Crystal record: SrAu2Te2 (I4/mmm)

SrAu2Te2 was built from SrAg2Te2 (I4/mmm) by replacing Ag by Au.

Method
VASP relaxed the cell in r2SCAN, with PBE PAW potentials (Sr_sv, Te, Au), a 520 eV cutoff, Gaussian smearing of 0.1 eV. That geometry also served for the hybrid HSE06 (VASP). A copy was also relaxed with PBEsol (VASP) and the machine-learned potential PET-OMAD-S.

Computing times, on virtual CPUs of a shared Intel Xeon server
Method | k-points | One run
r2SCAN (VASP) | 10×10×10 | not given
r2SCAN (GPAW) | 10×10×10 | 8.5 min on 8 CPUs
PBEsol (VASP) | 10×10×10 | not given
revTPSS (VASP) | 10×10×10 | not given
HSE06 (VASP) | 5×5×5 | not given
HSE03 (VASP) | 5×5×5 | not given
PET-OMAD-S | n/a | under 1 s on 1 CPU
One run is the wall time to compute the 5-atom cell from scratch, at fixed geometry with those k-points, plus any analysis of its bands, orbitals and charges, which differs between methods.

A machine-learned potential finds that this structure, once disturbed, distorts and gains at least 120 meV per atom. Spin-orbit coupling is left out of the properties listed below, though the crystal holds Te. The density of states is a broadened average over interpolated bands, and can be 20% or more from the value at the Fermi level itself.

Structure
The crystal is tetragonal (I4/mmm). Its primitive cell in POSCAR format:
SrAu2Te2
1.0
-4.2315 0 0
0 4.2315 0
2.1158 -2.1158 -7.5705
Sr Au Te
1 2 2
Direct
0 0 0
0.75 0.25 0.5
0.25 0.75 0.5
0.6172 0.6172 0.2343
0.3828 0.3828 0.7657

Properties
Property | r2SCAN | HSE06 | PBEsol | PET-OMAD-S
Band gap (eV) | 0.09 | 0.40 | 0.00 | n/a
Formation energy (eV/atom) | −0.616 | n/a | −0.526 | −0.510
Volume per atom (Å³) | 27.11 | n/a | 25.88 | 25.87
Bulk modulus (GPa) | n/a | n/a | 59 | 56
Density of states at E_F (states/eV per atom) | n/a | n/a | 0.17 | n/a
Shear modulus (GPa) | n/a | n/a | 15 | 17

The r2SCAN gap is so narrow that the bands may be crossed or inverted.

Stability
At 0 K, PBEsol finds a vibration that is very soft or unstable, though local-orbital LDA in the program SIESTA finds no imaginary vibration at the zone centre.